Relaxed structures: YOF

In YOF, every O atom was replaced by S or Se. Each began in the structure of YOF, and the atoms and the lattice relaxed within its symmetry.

YOF (R-3m), relaxed in r2SCAN (VASP):
{"group": "R-3m", "cell": {"a": 3.797, "c": 18.904}, "sites": [["F", "6c", 0, 0, 0.1305], ["O", "6c", 0, 0, 0.3788], ["Y", "6c", 0, 0, 0.2584]]}

YSF (R-3m), unstable to distortion according to a learned potential, relaxed in r2SCAN (VASP):
{"group": "R-3m", "cell": {"a": 4.488, "c": 20.17}, "sites": [["F", "6c", 0, 0, 0.1386], ["S", "6c", 0, 0, 0.3888], ["Y", "6c", 0, 0, 0.246]]}

YSF (R-3m), unstable to distortion according to a learned potential, relaxed in PBEsol (GPAW):
{"group": "R-3m", "cell": {"a": 4.443, "c": 19.866}, "sites": [["F", "6c", 0, 0, 0.1377], ["S", "6c", 0, 0, 0.3883], ["Y", "6c", 0, 0, 0.2461]]}

YSeF (R-3m), unstable to distortion according to a learned potential, relaxed in r2SCAN (VASP):
{"group": "R-3m", "cell": {"a": 4.688, "c": 20.692}, "sites": [["F", "6c", 0, 0, 0.1411], ["Se", "6c", 0, 0, 0.391], ["Y", "6c", 0, 0, 0.2438]]}

YSeF (R-3m), unstable to distortion according to a learned potential, relaxed in PBEsol (GPAW):
{"group": "R-3m", "cell": {"a": 4.643, "c": 20.349}, "sites": [["F", "6c", 0, 0, 0.1399], ["Se", "6c", 0, 0, 0.3906], ["Y", "6c", 0, 0, 0.2437]]}
